Relaxed structures: MoAg

Biaxial strain was applied to MoAg in the (010) plane. Positive strain is tensile. Indices refer to the conventional cell of the ordered crystal (Cmmm). On the tetragonal axes of the simpler crystal in which Mo and Ag aren't told apart, (010) is of the type {110}. The atoms and the rest of the lattice relaxed, so that the only stress is the imposed one.

MoAg (Cmmm), unstable to distortion according to a learned potential, relaxed in PW91 (VASP) (doubtful: it relaxed to a cell whose proportions differ from the given one's by over 8%):
{"group": "Cmmm", "cell": {"a": 3.545, "b": 3.971, "c": 4.677}, "sites": [["Ag", "2c", 0, 0.5, 0.5], ["Mo", "2a", 0, 0, 0]]}

MoAg (Cmmm), -2.4% biaxial strain in the (010) plane, relaxed in PBEsol (Quantum ESPRESSO):
{"group": "Cmmm", "cell": {"a": 3.608, "b": 3.886, "c": 4.406}, "sites": [["Ag", "2c", 0, 0.5, 0.5], ["Mo", "2a", 0, 0, 0]]}

MoAg (Cmmm), -2.4% biaxial strain in the (010) plane, relaxed in PW91 (VASP) (doubtful: it relaxed to a cell whose proportions differ from the given one's by over 8%):
{"group": "Cmmm", "cell": {"a": 3.46, "b": 4.078, "c": 4.564}, "sites": [["Ag", "2c", 0, 0.5, 0.5], ["Mo", "2a", 0, 0, 0]]}

MoAg (Cmmm), -1.2% biaxial strain in the (010) plane, relaxed in PBEsol (Quantum ESPRESSO):
{"group": "Cmmm", "cell": {"a": 3.652, "b": 3.826, "c": 4.46}, "sites": [["Ag", "2c", 0, 0.5, 0.5], ["Mo", "2a", 0, 0, 0]]}

MoAg (Cmmm), -1.2% biaxial strain in the (010) plane, relaxed in PW91 (VASP) (doubtful: it relaxed to a cell whose proportions differ from the given one's by over 8%):
{"group": "Cmmm", "cell": {"a": 3.503, "b": 4.025, "c": 4.62}, "sites": [["Ag", "2c", 0, 0.5, 0.5], ["Mo", "2a", 0, 0, 0]]}

MoAg (Cmmm), +1.2% biaxial strain in the (010) plane, relaxed in PBEsol (Quantum ESPRESSO) (doubtful):
{"group": "Cmmm", "cell": {"a": 3.696, "b": 3.741, "c": 4.568}, "sites": [["Ag", "2c", 0, 0.5, 0.5], ["Mo", "2a", 0, 0, 0]]}

MoAg (Cmmm), +1.2% biaxial strain in the (010) plane, relaxed in PW91 (VASP) (doubtful: it relaxed to a cell whose proportions differ from the given one's by over 8%):
{"group": "Cmmm", "cell": {"a": 3.588, "b": 3.916, "c": 4.732}, "sites": [["Ag", "2c", 0, 0.5, 0.5], ["Mo", "2a", 0, 0, 0]]}

MoAg (Cmmm), +2.4% biaxial strain in the (010) plane, relaxed in PBEsol (Quantum ESPRESSO):
{"group": "Cmmm", "cell": {"a": 3.627, "b": 3.785, "c": 4.622}, "sites": [["Ag", "2c", 0, 0.5, 0.5], ["Mo", "2a", 0, 0, 0]]}

MoAg (Cmmm), +2.4% biaxial strain in the (010) plane, relaxed in PW91 (VASP) (doubtful: it relaxed to a cell whose proportions differ from the given one's by over 8%):
{"group": "Cmmm", "cell": {"a": 3.631, "b": 3.859, "c": 4.789}, "sites": [["Ag", "2c", 0, 0.5, 0.5], ["Mo", "2a", 0, 0, 0]]}

MoAg (Cmmm), +2.4% biaxial strain in the (010) plane, other dimensions held, relaxed in PBEsol (Quantum ESPRESSO):
{"group": "Cmmm", "cell": {"a": 3.764, "b": 3.785, "c": 4.622}, "sites": [["Ag", "2c", 0, 0.5, 0.5], ["Mo", "2a", 0, 0, 0]]}

MoAg (Cmmm), +2.4% biaxial strain in the (010) plane, other dimensions held, relaxed in PW91 (VASP) (doubtful: it relaxed to a cell whose proportions differ from the given one's by over 8%):
{"group": "Cmmm", "cell": {"a": 3.631, "b": 3.971, "c": 4.789}, "sites": [["Ag", "2c", 0, 0.5, 0.5], ["Mo", "2a", 0, 0, 0]]}
